Relaxed structures: VTe2

In VTe2, the spins of the V atoms were started parallel, alternating in sign from one plane of V to the next, or absent. The atoms, the lattice and the sizes of the moments relaxed in each state.

VTe2 (P-6m2), spins ferromagnetic, relaxed in r2SCAN+rVV10 (VASP):
{"group": "P-6m2", "cell": {"a": 3.609, "c": 21.641}, "sites": [["Te", "2g", 0, 0, 0.2428], ["Te", "2g", 0, 0, 0.4033], ["Te", "2h", "1/3", "2/3", 0.0802], ["V", "1a", 0, 0, 0], ["V", "2h", "1/3", "2/3", 0.323]]}

VTe2 (P-6m2), spins ferromagnetic, relaxed in rev-vdW-DF2 (VASP):
{"group": "P-6m2", "cell": {"a": 3.583, "c": 21.068}, "sites": [["Te", "2g", 0, 0, 0.2393], ["Te", "2g", 0, 0, 0.4048], ["Te", "2h", "1/3", "2/3", 0.0826], ["V", "1a", 0, 0, 0], ["V", "2h", "1/3", "2/3", 0.3219]]}

VTe2 (P-6m2), spins ferromagnetic, relaxed in optPBE-vdW (VASP):
{"group": "P-6m2", "cell": {"a": 3.638, "c": 21.891}, "sites": [["Te", "2g", 0, 0, 0.2441], ["Te", "2g", 0, 0, 0.4043], ["Te", "2h", "1/3", "2/3", 0.0801], ["V", "1a", 0, 0, 0], ["V", "2h", "1/3", "2/3", 0.3241]]}

VTe2 (P-6m2), no spin, relaxed in r2SCAN+rVV10 (VASP):
{"group": "P-6m2", "cell": {"a": 3.58, "c": 21.277}, "sites": [["Te", "2g", 0, 0, 0.2428], ["Te", "2g", 0, 0, 0.4048], ["Te", "2h", "1/3", "2/3", 0.0809], ["V", "1a", 0, 0, 0], ["V", "2h", "1/3", "2/3", 0.3238]]}

VTe2 (P-6m2), no spin, relaxed in rev-vdW-DF2 (VASP):
{"group": "P-6m2", "cell": {"a": 3.569, "c": 20.785}, "sites": [["Te", "2g", 0, 0, 0.2407], ["Te", "2g", 0, 0, 0.4077], ["Te", "2h", "1/3", "2/3", 0.0834], ["V", "1a", 0, 0, 0], ["V", "2h", "1/3", "2/3", 0.3245]]}

VTe2 (P-6m2), no spin, relaxed in optPBE-vdW (VASP):
{"group": "P-6m2", "cell": {"a": 3.618, "c": 21.537}, "sites": [["Te", "2g", 0, 0, 0.2438], ["Te", "2g", 0, 0, 0.4059], ["Te", "2h", "1/3", "2/3", 0.081], ["V", "1a", 0, 0, 0], ["V", "2h", "1/3", "2/3", 0.3248]]}
